La6SbBi3As2 (C2)

La6SbBi3As2 was derived from La6SbBi5 (C2/m) by replacing 40% of the Bi by As in an ordered pattern.

How was it computed?
Structure relaxed by PBEsol in the program VASP. Also run on that structure: r2SCAN (VASP). Relaxed separately: the machine-learned potential PET-OMAD-S.

Computing times, on virtual CPUs of a shared Intel Xeon server
Method | k-points | One run
PBEsol (VASP) | 5×5×5 | 4.9 min on 16 CPUs
r2SCAN (VASP) | 5×5×5 | 10 min on 12 CPUs
PET-OMAD-S | n/a | under 1 s on 1 CPU
One run is the wall time to compute the 12-atom cell from scratch, at fixed geometry with those k-points, plus any analysis of its bands, orbitals and charges, which differs between methods.

The density of states is a broadened average over interpolated bands, and can be 20% or more from the value at the Fermi level itself.

Where are the atoms?
The crystal is monoclinic (C2). Its primitive cell in extended XYZ format, in Å:
12
Lattice="3.9124 -6.8017 -0.018 3.9124 6.8017 -0.018 -2.6387 0 7.3654" pbc="T T T"
Sb 2.593 0.049 3.665
La -0.001 -0.169 5.506
La 5.187 -0.169 1.824
La 3.878 -2.248 5.488
La 1.309 2.417 1.846
La 1.308 -2.248 1.841
La 3.877 2.417 5.483
Bi 3.912 -6.743 -0.018
Bi 3.912 2.223 -0.018
Bi 2.593 -4.591 3.665
As 3.912 -2.276 -0.018
As 2.593 4.536 3.665

What does the calculation predict?
Property | PBEsol | PET-OMAD-S | r2SCAN
Formation energy (eV/atom) | −1.227 | −1.067 | n/a
Volume per atom (Å³) | 32.61 | 33.19 | n/a
Bulk modulus (GPa) | n/a | 52 | n/a
Density of states within 0.4 eV of E_F (states/eV per atom) | 0.24 | n/a | 0.15

It has no band gap in PBEsol, and the states at the Fermi level are mainly Bi p and La d.

What is known of its stability?
At 0 K, PET-OMAD-S finds no imaginary vibration at the zone centre. Its PBEsol energy of mixing from La6SbBi5 and La6SbAs5 in the C2/m structure is +23 meV/atom.